Relaxed structures: V2GaC

In V2GaC, every Ga atom was replaced by As or In. Each began in the structure of V2GaC, and the atoms and the lattice relaxed within its symmetry.

V2GaC (P63/mmc), relaxed in optB88-vdW (VASP):
{"group": "P6_3/mmc", "cell": {"a": 2.94, "c": 12.778}, "sites": [["C", "2a", 0, 0, 0], ["Ga", "2c", "1/3", "2/3", 0.25], ["V", "4f", "1/3", "2/3", 0.5858]]}

V2GaC (P63/mmc), relaxed in rMS-RPBEl (VASP):
{"group": "P6_3/mmc", "cell": {"a": 2.92, "c": 12.855}, "sites": [["C", "2a", 0, 0, 0], ["Ga", "2c", "1/3", "2/3", 0.25], ["V", "4f", "1/3", "2/3", 0.5861]]}

V2GaC (P63/mmc), relaxed in LDA (SIESTA):
{"group": "P6_3/mmc", "cell": {"a": 2.887, "c": 12.637}, "sites": [["C", "2a", 0, 0, 0], ["Ga", "2c", "1/3", "2/3", 0.25], ["V", "4f", "1/3", "2/3", 0.5862]]}

V2AsC (P63/mmc), relaxed in r2SCAN (our DFT code):
{"group": "P6_3/mmc", "cell": {"a": 3.111, "c": 11.24}, "sites": [["As", "2c", "1/3", "2/3", 0.25], ["C", "2a", 0, 0, 0], ["V", "4f", "1/3", "2/3", 0.5915]]}

V2AsC (P63/mmc), relaxed in PBEsol (our DFT code):
{"group": "P6_3/mmc", "cell": {"a": 3.071, "c": 11.29}, "sites": [["As", "2c", "1/3", "2/3", 0.25], ["C", "2a", 0, 0, 0], ["V", "4f", "1/3", "2/3", 0.5913]]}

V2AsC (P63/mmc), relaxed in r2SCAN+rVV10 (VASP):
{"group": "P6_3/mmc", "cell": {"a": 3.108, "c": 11.223}, "sites": [["As", "2c", "1/3", "2/3", 0.25], ["C", "2a", 0, 0, 0], ["V", "4f", "1/3", "2/3", 0.5918]]}

V2AsC (P63/mmc), relaxed in HSE06 (our DFT code):
{"group": "P6_3/mmc", "cell": {"a": 3.085, "c": 11.136}, "sites": [["As", "2c", "1/3", "2/3", 0.25], ["C", "2a", 0, 0, 0], ["V", "4f", "1/3", "2/3", 0.5914]]}

V2InC (P63/mmc), relaxed in optB88-vdW (VASP):
{"group": "P6_3/mmc", "cell": {"a": 3.026, "c": 13.522}, "sites": [["C", "2a", 0, 0, 0], ["In", "2c", "1/3", "2/3", 0.25], ["V", "4f", "1/3", "2/3", 0.5778]]}

V2InC (P63/mmc), relaxed in r2SCAN+rVV10 (VASP):
{"group": "P6_3/mmc", "cell": {"a": 2.999, "c": 13.505}, "sites": [["C", "2a", 0, 0, 0], ["In", "2c", "1/3", "2/3", 0.25], ["V", "4f", "1/3", "2/3", 0.5781]]}

V2InC (P63/mmc), relaxed in rMS-RPBEl (VASP):
{"group": "P6_3/mmc", "cell": {"a": 3.016, "c": 13.537}, "sites": [["C", "2a", 0, 0, 0], ["In", "2c", "1/3", "2/3", 0.25], ["V", "4f", "1/3", "2/3", 0.5782]]}

V2InC (P63/mmc), relaxed in HSE06 (our DFT code):
{"group": "P6_3/mmc", "cell": {"a": 2.987, "c": 13.461}, "sites": [["C", "2a", 0, 0, 0], ["In", "2c", "1/3", "2/3", 0.25], ["V", "4f", "1/3", "2/3", 0.5768]]}

V2InC (P63/mmc), relaxed in LDA (SIESTA):
{"group": "P6_3/mmc", "cell": {"a": 2.969, "c": 13.365}, "sites": [["C", "2a", 0, 0, 0], ["In", "2c", "1/3", "2/3", 0.25], ["V", "4f", "1/3", "2/3", 0.5784]]}
